Relaxed structures: Cu2InGaO4

Shear strain was applied to Cu2InGaO4 between [11-20] and [1-100]. The strain is the decrease of the right angle between them, in hundredths of a radian. Only the atoms relaxed in the strained cells.

Cu2InGaO4 (P-3m1), +1.5% shear strain between [11-20] and [1-100], relaxed in PBEsol (VASP):
{"group": "P-1", "cell": {"a": 3.117, "b": 3.138, "c": 11.543, "alpha": 90.0, "beta": 90.0, "gamma": 119.35}, "sites": [["Cu", "2i", 0.3334, 0.6672, 0.2584], ["Ga", "1b", 0, 0, 0.5], ["In", "1a", 0, 0, 0], ["O", "2i", 0.3334, 0.6639, 0.0997], ["O", "2i", 0.3334, 0.6683, 0.4174]]}

Cu2InGaO4 (P-3m1), +3% shear strain between [11-20] and [1-100], relaxed in PBEsol (VASP):
{"group": "P-1", "cell": {"a": 3.097, "b": 3.138, "c": 11.543, "alpha": 90.0, "beta": 90.0, "gamma": 118.71}, "sites": [["Cu", "2i", 0.3335, 0.6676, 0.2584], ["Ga", "1b", 0, 0, 0.5], ["In", "1a", 0, 0, 0], ["O", "2i", 0.3335, 0.6611, 0.0997], ["O", "2i", 0.3337, 0.67, 0.4174]]}

Cu2InGaO4 (P-3m1), +4.5% shear strain between [11-20] and [1-100], relaxed in PBEsol (VASP):
{"group": "P-1", "cell": {"a": 3.077, "b": 3.138, "c": 11.543, "alpha": 90.0, "beta": 90.0, "gamma": 118.05}, "sites": [["Cu", "2i", 0.3336, 0.6682, 0.2584], ["Ga", "1b", 0, 0, 0.5], ["In", "1a", 0, 0, 0], ["O", "2i", 0.3337, 0.6583, 0.0997], ["O", "2i", 0.3342, 0.6718, 0.4174]]}
